Crystal record: Mg2AuGa3 (Pmm2)

This crystal was built from Mg2PdGa3 (Pmm2) by replacing Pd by Au.

We optimised the atoms and lattice with plane-wave r2SCAN in our DFT code, keeping the symmetry. For comparison we relaxed it with the hybrid HSE06 (our DFT code), PBEsol (our DFT code) and the hybrid HSE12+SOC (our DFT code).

Computing times, on virtual CPUs of a shared AMD EPYC server
Method | k-points | One run
r2SCAN (our DFT code) | 11×8×5 | 44 s on 1 CPU
r2SCAN (VASP) | 11×8×5 | not given
PBEsol (our DFT code) | 11×8×5 | 37 s on 1 CPU
rMS-RPBEl (VASP) | 11×8×5 | not given
r2SCAN+rVV10 (our DFT code) | 11×8×5 | 38 s on 1 CPU
HSE06 (our DFT code) | 9×7×4 | 66 s on 4 CPUs
HSE12+SOC (our DFT code) | 9×7×4 | 3.1 min on 12 CPUs
One run is the wall time to compute the 6-atom cell from scratch, at fixed geometry with those k-points, plus any analysis of its bands, orbitals and charges, which differs between methods.

A machine-learned potential finds that this structure, once disturbed, distorts and gains at least 16 meV per atom. HSE06 tends to make a metal's bands too wide and its moments too large, so a GGA is often nearer to measurement. HSE12+SOC tends to make a metal's bands too wide and its moments too large, so a GGA is often nearer to measurement. HSE12 is a refit of the screened hybrid HSE06, with more exact exchange. The density of states is a broadened average over interpolated bands, and can be 20% or more from the value at the Fermi level itself. A review of the runs doubts the density of states from HSE06 (our DFT code) and HSE12+SOC (our DFT code), as the k-mesh, or the interpolation on it, may be too coarse.

data_Mg2AuGa3
_symmetry_space_group_name_H-M 'Pmm2'
_symmetry_Int_Tables_number 25
_cell_length_a 3.346
_cell_length_b 4.375
_cell_length_c 7.519
_cell_angle_alpha 90
_cell_angle_beta 90
_cell_angle_gamma 90
loop_
_atom_site_label
_atom_site_fract_x
_atom_site_fract_y
_atom_site_fract_z
Mg1 0 0 0.9976
Mg2 0 0.5 0.4601
Ga1 0.5 0 0.6511
Ga2 0.5 0.5 0.139
Ga3 0.5 0.5 0.8093
Au1 0.5 0 0.3139

Property | r2SCAN | HSE06 | PBEsol | HSE12+SOC
Formation energy (eV/atom) | −0.250 | −0.259 | −0.264 | n/a
Volume per atom (Å³) | 18.34 | 18.56 | 17.94 | 18.43
Density of states at E_F (states/eV per atom) | 0.28 | 0.22 | 0.32 | 0.21
Highest phonon at Γ (cm⁻¹) | n/a | n/a | 237 | n/a

It has no band gap in r2SCAN. It has none in HSE06 or HSE12+SOC either. With 15×11×6 k-points in place of 11×8×5, r2SCAN gives a density of states at E_F of 0.25 states/eV per atom.

At 0 K, PBEsol finds it unstable against strain.